Relaxed structures: NaLaTi2O6

A uniaxial stress strained NaLaTi2O6 along [001]. Positive strain is tensile. The atoms and the rest of the lattice relaxed, so that the only stress is the imposed one.

NaLaTi2O6 (I-42m), -0.75% uniaxial strain along [001], relaxed in PBEsol (VASP):
{"group": "I-42m", "cell": {"a": 5.417, "c": 7.738}, "sites": [["La", "2b", 0, 0, 0.5], ["Na", "2a", 0, 0, 0], ["O", "4c", 0, 0.5, 0], ["O", "8i", 0.2025, 0.2025, 0.7465], ["Ti", "4d", 0, 0.5, 0.25]]}

NaLaTi2O6 (I-42m), -1.5% uniaxial strain along [001], relaxed in PBEsol (VASP):
{"group": "I-42m", "cell": {"a": 5.43, "c": 7.68}, "sites": [["La", "2b", 0, 0, 0.5], ["Na", "2a", 0, 0, 0], ["O", "4c", 0, 0.5, 0], ["O", "8i", 0.2035, 0.2035, 0.7469], ["Ti", "4d", 0, 0.5, 0.25]]}

NaLaTi2O6 (I-42m), -2.25% uniaxial strain along [001], relaxed in PBEsol (VASP):
{"group": "I-42m", "cell": {"a": 5.443, "c": 7.621}, "sites": [["La", "2b", 0, 0, 0.5], ["Na", "2a", 0, 0, 0], ["O", "4c", 0, 0.5, 0], ["O", "8i", 0.2046, 0.2046, 0.7473], ["Ti", "4d", 0, 0.5, 0.25]]}

NaLaTi2O6 (I-42m), -2.25% uniaxial strain along [001], other dimensions held, relaxed in PBEsol (VASP):
{"group": "I-42m", "cell": {"a": 5.405, "c": 7.621}, "sites": [["La", "2b", 0, 0, 0.5], ["Na", "2a", 0, 0, 0], ["O", "4c", 0, 0.5, 0], ["O", "8i", 0.2028, 0.2028, 0.7482], ["Ti", "4d", 0, 0.5, 0.25]]}
